Hexagonal Hf4CdGaN2 from first principles

This crystal was built from Hf4ZnGaN2 (P-6m2) by replacing Zn by Cd.

Structure relaxed by r2SCAN in the program VASP. Also run on that structure: the hybrid HSE06 (VASP). Relaxed separately: the machine-learned potential PET-OMat-S.

Computing times, on virtual CPUs of a shared Intel Xeon server
Method | k-points | One run
r2SCAN (VASP) | 14×14×3 | 3 min on 4 CPUs
rSCAN (VASP) | 14×14×3 | 5.5 min on 4 CPUs
mBEEF (VASP) | 14×14×3 | 1.8 min on 8 CPUs
HSE06 (VASP) | 14×14×4 | 80 min on 16 CPUs
PET-OMat-S | n/a | under 1 s on 1 CPU
One run is the wall time to compute the 8-atom cell from scratch, at fixed geometry with those k-points, plus any analysis of its bands, orbitals and charges, which differs between methods. HSE06 (VASP) takes its exact exchange from every second k-point along each axis.

HSE06 tends to make a metal's bands too wide and its moments too large, so a GGA is often nearer to measurement. The density of states is a broadened average over interpolated bands, and can be 20% or more from the value at the Fermi level itself.

The crystal is hexagonal (P-6m2). Its primitive cell in JSON:
{"lattice_angstrom": [[1.6078, 0.0, 2.7848], [1.6078, 0.0, -2.7848], [0.0, 14.2631, 0.0]], "species": ["N", "N", "Cd", "Ga", "Hf", "Hf", "Hf", "Hf"], "fractional": [[0.6667, 0.3333, 0.2579], [0.6667, 0.3333, 0.7421], [0.0, 0.0, 0.0], [0.3333, 0.6667, 0.5], [0.0, 0.0, 0.3462], [0.0, 0.0, 0.6538], [0.3333, 0.6667, 0.1727], [0.3333, 0.6667, 0.8273]]}

Property | Method and value
Formation energy (eV/atom) | r2SCAN gives −1.171, PET-OMat-S gives −1.055
Volume per atom (Å³) | r2SCAN gives 15.97, PET-OMat-S gives 16.29
Bulk modulus (GPa) | PET-OMat-S gives 140
Density of states at E_F (states/eV per atom) | r2SCAN gives 0.33, HSE06 gives 0.26

It has no band gap in r2SCAN, and the states at the Fermi level are mainly Hf d. It has none in HSE06 either.

At 0 K, PET-OMat-S finds no imaginary vibration in a supercell of 32 atoms.